Crystal record: Ba3InO5 (I4/mcm)

Ba3InO5 was derived from Ba3GaO5 (I4/mcm) by replacing Ga by In.

How was it computed?
The geometry is from r2SCAN (500 eV cutoff) under symmetry constraints. Values from the hybrid HSE06, PBEsol and the machine-learned potential MACE-MPA-0 follow a separate relaxation.

Computing times, on virtual CPUs of a shared AMD EPYC server
Method | k-points | One run
r2SCAN | 6×6×6 | 1.7 min on 1 CPU
PBEsol | 6×6×6 | 51 s on 1 CPU
HSE06 | 6×6×6 | 50 s on 12 CPUs
MACE-MPA-0 | n/a | under 1 s on 1 CPU
One run is the wall time to compute the 18-atom cell from scratch, at fixed geometry with those k-points, plus any analysis of its bands, orbitals and charges, which differs between methods.

A machine-learned potential finds that this structure, once disturbed, distorts and gains at least 7 meV per atom. HSE06 tends to make a metal's bands too wide and its moments too large, so a GGA is often nearer to measurement. The density of states is a broadened average over interpolated bands, and can be 20% or more from the value at the Fermi level itself. The k-mesh alone can make changes of about 3% in the density of states, so its trend here is hardly resolved.

Where are the atoms?
Tetragonal, I4/mcm (No. 140), with a = 7.256 Å, c = 12.479 Å
O 4c (0, 0, 0), 16l (0.152, 0.348, 0.1446)
In 4b (0, 1/2, 1/4)
Ba 4a (0, 0, 1/4), 8h (0.329, 0.171, 0)

What does the calculation predict?
Property | r2SCAN | HSE06 | PBEsol | MACE-MPA-0
Formation energy (eV/atom) | −2.304 | −2.020 | −2.157 | −2.234
Volume per atom (Å³) | 18.25 | 18.19 | 17.67 | 19.23
Bulk modulus (GPa) | n/a | n/a | 70 | 58
Density of states within 0.4 eV of E_F (states/eV per atom) | 1.08 | 0.83 | 1.04 | n/a
Shear modulus (GPa) | n/a | n/a | 28 | 25
Debye temperature from elasticity (K) | n/a | n/a | 271 | 259

It has no band gap in r2SCAN, and the states at the Fermi level are mainly O p. It has none in HSE06 either.

What is known of its stability?
At 0 K, r2SCAN finds it unstable, with imaginary vibration at the zone centre (down to 63i cm⁻¹).